Computed properties of Ti4V2C3N3 (P3m1)

The starting structure is that of TiN (Fm-3m), with 1/2 of the N replaced by C and 1/3 of the Ti replaced by V in one ordered arrangement.

r2SCAN: meta-GGA DFT (our DFT code), gave the structure
PBEsol: plane-wave DFT (our DFT code), relaxed for itself
PET-MAD-S 1.6: machine-learned potential, relaxed for itself
HSE06: hybrid DFT (our DFT code), relaxed for itself

Computing times, on virtual CPUs of a shared AMD EPYC server
Method | k-points | One run
r2SCAN (our DFT code) | 13×13×2 | 57 s on 1 CPU
r2SCAN (VASP) | 13×13×2 | not given
PBEsol (our DFT code) | 13×13×2 | 34 s on 1 CPU
TM (VASP) | 13×13×2 | not given
r2SCAN+rVV10 (our DFT code) | 13×13×2 | 30 s on 1 CPU
HSE06 (our DFT code) | 12×12×2 | 58 s on 4 CPUs
PET-MAD-S 1.6 | n/a | under 1 s on 1 CPU
PBEsol+DMFT (w2dynamics) | 14×14×2 | not given
One run is the wall time to compute the 12-atom cell from scratch, at fixed geometry with those k-points, plus any analysis of its bands, orbitals and charges, which differs between methods. DMFT's k-points and times are for primitive cells, which can have fewer atoms, and one run covers its bands and all the iterations of its loop.

The formation energy's elemental references include diamond-cubic C. HSE06 tends to make a metal's bands too wide and its moments too large, so a GGA is often nearer to measurement. The density of states is a broadened average over interpolated bands, and can be 20% or more from the value at the Fermi level itself.

The crystal is trigonal (P3m1). Its primitive cell in POSCAR format:
Ti4V2C3N3
1.0
1.4933 -2.5864 0
-2.9865 0 0
0 0 -14.627
C N Ti V
3 3 4 2
Direct
0.6667 0.3333 0.922
0.6667 0.3333 0.4138
0.3333 0.6667 0.0839
0 0 0.7518
0.3333 0.6667 0.5855
0 0 0.2446
0.3333 0.6667 0.8384
0.6667 0.3333 0.6678
0 0 0.4985
0.3333 0.6667 0.3298
0 0 0.0042
0.6667 0.3333 0.1597

At 0 K, PBEsol finds no imaginary vibration at the zone centre, though PET-MAD-S 1.6 finds a vibration that is very soft or unstable.

Property | r2SCAN | PBEsol | PET-MAD-S 1.6 | HSE06
Formation energy (eV/atom) | −1.332 | −1.278 | −1.363 | −1.264
Bulk modulus (GPa) | n/a | 301 | 248 | 311
Density of states within 0.4 eV of E_F (states/eV per atom) | 0.43 | 0.43 | n/a | 0.32
Shear modulus (GPa) | n/a | 208 | 167 | 221